Relaxed structures: Y2ZnMnO6

In Y2ZnMnO6, one Mn atom in 4 was replaced by V, Fe or Sb. All runs used one cell of 40 atoms, in which the atoms and the lattice relaxed.

Y2ZnMnO6 (C2/m), spin-polarized, relaxed in HSE06:
{"group": "C2/m", "cell": {"a": 9.325, "b": 5.312, "c": 5.349, "beta": 123.62}, "sites": [["Mn", "2d", 0, 0.5, 0.5], ["O", "4i", 0.2309, 0.5, 0.8434], ["O", "8j", 0.0655, 0.2566, 0.3279], ["Y", "4i", 0.2483, 0, 0.7246], ["Zn", "2a", 0, 0, 0]]}

Y2ZnMnO6 (C2/m), spin-polarized, relaxed in PBEsol:
{"group": "C2/m", "cell": {"a": 9.273, "b": 5.281, "c": 5.353, "beta": 123.76}, "sites": [["Mn", "2d", 0, 0.5, 0.5], ["O", "4i", 0.2329, 0.5, 0.844], ["O", "8j", 0.0652, 0.2553, 0.3264], ["Y", "4i", 0.2483, 0, 0.7258], ["Zn", "2a", 0, 0, 0]]}

Y2ZnMnO6 (C2/m), spin-polarized, relaxed in r2SCAN+rVV10:
{"group": "C2/m", "cell": {"a": 9.282, "b": 5.292, "c": 5.367, "beta": 124.05}, "sites": [["Mn", "2d", 0, 0.5, 0.5], ["O", "4i", 0.2343, 0.5, 0.8432], ["O", "8j", 0.0632, 0.2555, 0.3244], ["Y", "4i", 0.2485, 0, 0.7279], ["Zn", "2a", 0, 0, 0]]}

V substituting for Mn in Y2ZnMnO6 (C2/m), 1 in 4, spin-polarized, relaxed in HSE06:
{"group": "C2/m", "cell": {"a": 10.715, "b": 10.672, "c": 9.361, "beta": 123.85}, "sites": [["Mn", "2c", 0, 0, 0.5], ["Mn", "4g", 0, 0.2487, 0], ["O", "4i", 0.1691, 0.5, 0.7281], ["O", "4i", 0.1724, 0, 0.7317], ["O", "8j", 0.0852, 0.1274, 0.9334], ["O", "8j", 0.0857, 0.3709, 0.934], ["O", "8j", 0.0859, 0.1207, 0.4347], ["O", "8j", 0.0881, 0.3764, 0.4315], ["O", "8j", 0.1733, 0.2464, 0.2295], ["V", "2d", 0, 0.5, 0.5], ["Y", "4i", 0.1126, 0.5, 0.2485], ["Y", "4i", 0.1128, 0, 0.2494], ["Y", "8j", 0.1106, 0.248, 0.7486], ["Zn", "4f", 0.25, 0.25, 0.5], ["Zn", "4i", 0.2497, 0.5, 0.0005]]}

V substituting for Mn in Y2ZnMnO6 (C2/m), 1 in 4, spin-polarized, relaxed in PBEsol:
{"group": "C2/m", "cell": {"a": 10.709, "b": 10.595, "c": 9.312, "beta": 123.82}, "sites": [["Mn", "2c", 0, 0, 0.5], ["Mn", "4g", 0, 0.2496, 0], ["O", "4i", 0.172, 0, 0.7331], ["O", "4i", 0.1736, 0.5, 0.7345], ["O", "8j", 0.0855, 0.3762, 0.4313], ["O", "8j", 0.0863, 0.1272, 0.9344], ["O", "8j", 0.0869, 0.1218, 0.435], ["O", "8j", 0.0869, 0.3719, 0.935], ["O", "8j", 0.1728, 0.2488, 0.2323], ["V", "2d", 0, 0.5, 0.5], ["Y", "4i", 0.1122, 0, 0.248], ["Y", "4i", 0.1127, 0.5, 0.2472], ["Y", "8j", 0.1131, 0.2471, 0.7504], ["Zn", "4f", 0.25, 0.25, 0.5], ["Zn", "4i", 0.2492, 0.5, 0.997]]}

V substituting for Mn in Y2ZnMnO6 (C2/m), 1 in 4, spin-polarized, relaxed in r2SCAN:
{"group": "C2/m", "cell": {"a": 10.759, "b": 10.667, "c": 9.357, "beta": 124.15}, "sites": [["Mn", "2c", 0, 0, 0.5], ["Mn", "4g", 0, 0.2488, 0], ["O", "4i", 0.17, 0.5, 0.7316], ["O", "4i", 0.1721, 0, 0.7343], ["O", "8j", 0.0865, 0.127, 0.9351], ["O", "8j", 0.0872, 0.3714, 0.9359], ["O", "8j", 0.0876, 0.1213, 0.4367], ["O", "8j", 0.0888, 0.3761, 0.4325], ["O", "8j", 0.1732, 0.2467, 0.2321], ["V", "2d", 0, 0.5, 0.5], ["Y", "4i", 0.1138, 0, 0.2496], ["Y", "4i", 0.1138, 0.5, 0.2484], ["Y", "8j", 0.112, 0.2478, 0.7491], ["Zn", "4f", 0.25, 0.25, 0.5], ["Zn", "4i", 0.2495, 0.5, 0.9996]]}

V substituting for Mn in Y2ZnMnO6 (C2/m), 1 in 4, spin-polarized, relaxed in r2SCAN+rVV10:
{"group": "C2/m", "cell": {"a": 10.751, "b": 10.628, "c": 9.32, "beta": 124.29}, "sites": [["Mn", "2c", 0, 0, 0.5], ["Mn", "4g", 0, 0.2488, 0], ["O", "4i", 0.1701, 0.5, 0.7328], ["O", "4i", 0.1719, 0, 0.7351], ["O", "8j", 0.0869, 0.1269, 0.9357], ["O", "8j", 0.0876, 0.3715, 0.9366], ["O", "8j", 0.0881, 0.1214, 0.4376], ["O", "8j", 0.089, 0.3761, 0.4331], ["O", "8j", 0.1732, 0.2466, 0.2332], ["V", "2d", 0, 0.5, 0.5], ["Y", "4i", 0.1144, 0, 0.2497], ["Y", "4i", 0.1144, 0.5, 0.2483], ["Y", "8j", 0.1125, 0.2477, 0.7491], ["Zn", "4f", 0.25, 0.25, 0.5], ["Zn", "4i", 0.2495, 0.5, 0.9992]]}

Fe substituting for Mn in Y2ZnMnO6 (C2/m), 1 in 4, spin-polarized, relaxed in HSE06:
{"group": "C2/m", "cell": {"a": 10.687, "b": 10.6, "c": 9.335, "beta": 122.97}, "sites": [["Fe", "2d", 0, 0.5, 0.5], ["Mn", "2c", 0, 0, 0.5], ["Mn", "4g", 0, 0.252, 0], ["O", "4i", 0.1685, 0, 0.7294], ["O", "4i", 0.1842, 0.5, 0.7445], ["O", "8j", 0.084, 0.3794, 0.4338], ["O", "8j", 0.0847, 0.1303, 0.9321], ["O", "8j", 0.0861, 0.3731, 0.9347], ["O", "8j", 0.0865, 0.1231, 0.4349], ["O", "8j", 0.1707, 0.2553, 0.2305], ["Y", "4i", 0.1087, 0, 0.2461], ["Y", "4i", 0.1131, 0.5, 0.2448], ["Y", "8j", 0.1136, 0.2502, 0.7491], ["Zn", "4f", 0.25, 0.25, 0.5], ["Zn", "4i", 0.2487, 0, 0.0043]]}

Fe substituting for Mn in Y2ZnMnO6 (C2/m), 1 in 4, spin-polarized, relaxed in PBEsol:
{"group": "C2/m", "cell": {"a": 10.702, "b": 10.546, "c": 9.258, "beta": 123.71}, "sites": [["Fe", "2d", 0, 0.5, 0.5], ["Mn", "2c", 0, 0, 0.5], ["Mn", "4g", 0, 0.2501, 0], ["O", "4i", 0.1719, 0.5, 0.7335], ["O", "4i", 0.1725, 0, 0.7326], ["O", "8j", 0.0859, 0.3779, 0.4359], ["O", "8j", 0.0867, 0.1226, 0.4344], ["O", "8j", 0.0868, 0.3723, 0.935], ["O", "8j", 0.0873, 0.1277, 0.9354], ["O", "8j", 0.1715, 0.2505, 0.2336], ["Y", "4i", 0.1122, 0.5, 0.2488], ["Y", "4i", 0.1132, 0, 0.2479], ["Y", "8j", 0.1135, 0.2507, 0.7482], ["Zn", "4f", 0.25, 0.25, 0.5], ["Zn", "4i", 0.2499, 0, 0.9991]]}

Fe substituting for Mn in Y2ZnMnO6 (C2/m), 1 in 4, spin-polarized, relaxed in r2SCAN:
{"group": "C2/m", "cell": {"a": 10.732, "b": 10.599, "c": 9.328, "beta": 123.34}, "sites": [["Fe", "2d", 0, 0.5, 0.5], ["Mn", "2c", 0, 0, 0.5], ["Mn", "4g", 0, 0.2516, 0], ["O", "4i", 0.1692, 0, 0.7323], ["O", "4i", 0.1828, 0.5, 0.7464], ["O", "8j", 0.0858, 0.1296, 0.9334], ["O", "8j", 0.0862, 0.3787, 0.4361], ["O", "8j", 0.0874, 0.3734, 0.9363], ["O", "8j", 0.0878, 0.1234, 0.4365], ["O", "8j", 0.171, 0.2544, 0.2332], ["Y", "4i", 0.1107, 0, 0.2466], ["Y", "4i", 0.1139, 0.5, 0.2455], ["Y", "8j", 0.1143, 0.2505, 0.749], ["Zn", "4f", 0.25, 0.25, 0.5], ["Zn", "4i", 0.2484, 0, 0.0018]]}

Fe substituting for Mn in Y2ZnMnO6 (C2/m), 1 in 4, spin-polarized, relaxed in r2SCAN+rVV10:
{"group": "C2/m", "cell": {"a": 10.725, "b": 10.56, "c": 9.292, "beta": 123.47}, "sites": [["Fe", "2d", 0, 0.5, 0.5], ["Mn", "2c", 0, 0, 0.5], ["Mn", "4g", 0, 0.2514, 0], ["O", "4i", 0.1693, 0, 0.7331], ["O", "4i", 0.1822, 0.5, 0.7466], ["O", "8j", 0.0862, 0.1294, 0.9341], ["O", "8j", 0.0868, 0.3786, 0.4368], ["O", "8j", 0.0877, 0.3734, 0.937], ["O", "8j", 0.088, 0.1235, 0.4371], ["O", "8j", 0.1709, 0.2541, 0.234], ["Y", "4i", 0.1114, 0, 0.2466], ["Y", "4i", 0.1143, 0.5, 0.2455], ["Y", "8j", 0.1149, 0.2507, 0.749], ["Zn", "4f", 0.25, 0.25, 0.5], ["Zn", "4i", 0.2483, 0, 0.001]]}

Sb substituting for Mn in Y2ZnMnO6 (C2/m), 1 in 4, spin-polarized, relaxed in HSE06:
{"group": "C2/m", "cell": {"a": 10.717, "b": 10.721, "c": 9.516, "beta": 122.93}, "sites": [["Mn", "2c", 0, 0, 0.5], ["Mn", "4g", 0, 0.2513, 0], ["O", "4i", 0.1809, 0.5, 0.7295], ["O", "4i", 0.1835, 0, 0.7584], ["O", "8j", 0.0814, 0.3752, 0.422], ["O", "8j", 0.0848, 0.3704, 0.931], ["O", "8j", 0.0864, 0.1227, 0.43], ["O", "8j", 0.0865, 0.1284, 0.9383], ["O", "8j", 0.1714, 0.254, 0.2256], ["Sb", "2d", 0, 0.5, 0.5], ["Y", "4i", 0.1012, 0, 0.2433], ["Y", "4i", 0.1134, 0.5, 0.2367], ["Y", "8j", 0.115, 0.2383, 0.7567], ["Zn", "4f", 0.25, 0.25, 0.5], ["Zn", "4i", 0.2458, 0.5, 0.9922]]}

Sb substituting for Mn in Y2ZnMnO6 (C2/m), 1 in 4, spin-polarized, relaxed in PBEsol:
{"group": "C2/m", "cell": {"a": 10.735, "b": 10.691, "c": 9.392, "beta": 123.67}, "sites": [["Mn", "2c", 0, 0, 0.5], ["Mn", "4g", 0, 0.2518, 0], ["O", "4i", 0.168, 0, 0.7359], ["O", "4i", 0.1858, 0.5, 0.7335], ["O", "8j", 0.0801, 0.3749, 0.418], ["O", "8j", 0.0858, 0.1227, 0.4328], ["O", "8j", 0.0893, 0.1279, 0.9394], ["O", "8j", 0.091, 0.3734, 0.9395], ["O", "8j", 0.1726, 0.256, 0.2324], ["Sb", "2d", 0, 0.5, 0.5], ["Y", "4i", 0.0988, 0, 0.2437], ["Y", "4i", 0.1135, 0.5, 0.233], ["Y", "8j", 0.1178, 0.2393, 0.7588], ["Zn", "4f", 0.25, 0.25, 0.5], ["Zn", "4i", 0.2475, 0.5, 0.9881]]}

Sb substituting for Mn in Y2ZnMnO6 (C2/m), 1 in 4, spin-polarized, relaxed in r2SCAN:
{"group": "C2/m", "cell": {"a": 10.766, "b": 10.717, "c": 9.495, "beta": 123.27}, "sites": [["Mn", "2c", 0, 0, 0.5], ["Mn", "4g", 0, 0.2514, 0], ["O", "4i", 0.1813, 0.5, 0.7324], ["O", "4i", 0.1819, 0, 0.7586], ["O", "8j", 0.0822, 0.3749, 0.4231], ["O", "8j", 0.0864, 0.371, 0.933], ["O", "8j", 0.0877, 0.123, 0.4319], ["O", "8j", 0.0882, 0.1279, 0.9405], ["O", "8j", 0.1716, 0.2543, 0.2292], ["Sb", "2d", 0, 0.5, 0.5], ["Y", "4i", 0.1018, 0, 0.2431], ["Y", "4i", 0.1149, 0.5, 0.237], ["Y", "8j", 0.1163, 0.2381, 0.7568], ["Zn", "4f", 0.25, 0.25, 0.5], ["Zn", "4i", 0.2456, 0.5, 0.9908]]}

Sb substituting for Mn in Y2ZnMnO6 (C2/m), 1 in 4, spin-polarized, relaxed in r2SCAN+rVV10:
{"group": "C2/m", "cell": {"a": 10.764, "b": 10.681, "c": 9.451, "beta": 123.45}, "sites": [["Mn", "2c", 0, 0, 0.5], ["Mn", "4g", 0, 0.2514, 0], ["O", "4i", 0.1811, 0, 0.7585], ["O", "4i", 0.1818, 0.5, 0.7335], ["O", "8j", 0.0822, 0.3747, 0.4232], ["O", "8j", 0.087, 0.3711, 0.9341], ["O", "8j", 0.0881, 0.1231, 0.4329], ["O", "8j", 0.0889, 0.1278, 0.9415], ["O", "8j", 0.1716, 0.2543, 0.2306], ["Sb", "2d", 0, 0.5, 0.5], ["Y", "4i", 0.1019, 0, 0.243], ["Y", "4i", 0.1155, 0.5, 0.237], ["Y", "8j", 0.1171, 0.2379, 0.7569], ["Zn", "4f", 0.25, 0.25, 0.5], ["Zn", "4i", 0.2453, 0.5, 0.9896]]}
